Relaxed structures: Au4CuIn2Sn

In Au4CuIn2Sn, every Cu atom was replaced by Ni, Pd or Ag. Each began in the structure of Au4CuIn2Sn, and the atoms and the lattice relaxed within its symmetry.

Au4CuIn2Sn (Pmm2), unstable to distortion according to a learned potential, relaxed in PBEsol (GPAW):
{"group": "Pmm2", "cell": {"a": 3.385, "b": 4.34, "c": 10.547}, "sites": [["Au", "1a", 0, 0, 0.4148], ["Au", "1b", 0, 0.5, 0.6029], ["Au", "1c", 0.5, 0, 0.9059], ["Au", "1d", 0.5, 0.5, 0.0744], ["Cu", "1b", 0, 0.5, 0.8616], ["In", "1a", 0, 0, 0.1398], ["In", "1c", 0.5, 0, 0.6561], ["Sn", "1d", 0.5, 0.5, 0.3445]]}

Au4CuIn2Sn (Pmm2), unstable to distortion according to a learned potential, relaxed in PBE (SIESTA):
{"group": "Pmm2", "cell": {"a": 3.396, "b": 4.539, "c": 10.747}, "sites": [["Au", "1a", 0, 0, 0.4181], ["Au", "1b", 0, 0.5, 0.6009], ["Au", "1c", 0.5, 0, 0.9079], ["Au", "1d", 0.5, 0.5, 0.0694], ["Cu", "1b", 0, 0.5, 0.8583], ["In", "1a", 0, 0, 0.1435], ["In", "1c", 0.5, 0, 0.6577], ["Sn", "1d", 0.5, 0.5, 0.3442]]}

Au4NiIn2Sn (Pmm2), unstable to distortion according to a learned potential, relaxed in PBE (SIESTA):
{"group": "Pmm2", "cell": {"a": 3.345, "b": 4.53, "c": 10.734}, "sites": [["Au", "1a", 0, 0, 0.4202], ["Au", "1b", 0, 0.5, 0.6056], ["Au", "1c", 0.5, 0, 0.9061], ["Au", "1d", 0.5, 0.5, 0.0659], ["In", "1a", 0, 0, 0.1435], ["In", "1c", 0.5, 0, 0.6583], ["Ni", "1b", 0, 0.5, 0.8577], ["Sn", "1d", 0.5, 0.5, 0.3426]]}

Au4PdIn2Sn (Pmm2), unstable to distortion according to a learned potential, relaxed in PBE (SIESTA):
{"group": "Pmm2", "cell": {"a": 3.409, "b": 4.509, "c": 10.828}, "sites": [["Au", "1a", 0, 0, 0.4175], ["Au", "1b", 0, 0.5, 0.594], ["Au", "1c", 0.5, 0, 0.9108], ["Au", "1d", 0.5, 0.5, 0.0742], ["In", "1a", 0, 0, 0.1434], ["In", "1c", 0.5, 0, 0.6623], ["Pd", "1b", 0, 0.5, 0.8528], ["Sn", "1d", 0.5, 0.5, 0.345]]}

Au4AgIn2Sn (Pmm2), unstable to distortion according to a learned potential, relaxed in PBE (SIESTA):
{"group": "Pmm2", "cell": {"a": 3.469, "b": 4.566, "c": 10.842}, "sites": [["Ag", "1b", 0, 0.5, 0.8528], ["Au", "1a", 0, 0, 0.4151], ["Au", "1b", 0, 0.5, 0.5877], ["Au", "1c", 0.5, 0, 0.914], ["Au", "1d", 0.5, 0.5, 0.0795], ["In", "1a", 0, 0, 0.1447], ["In", "1c", 0.5, 0, 0.6588], ["Sn", "1d", 0.5, 0.5, 0.3472]]}
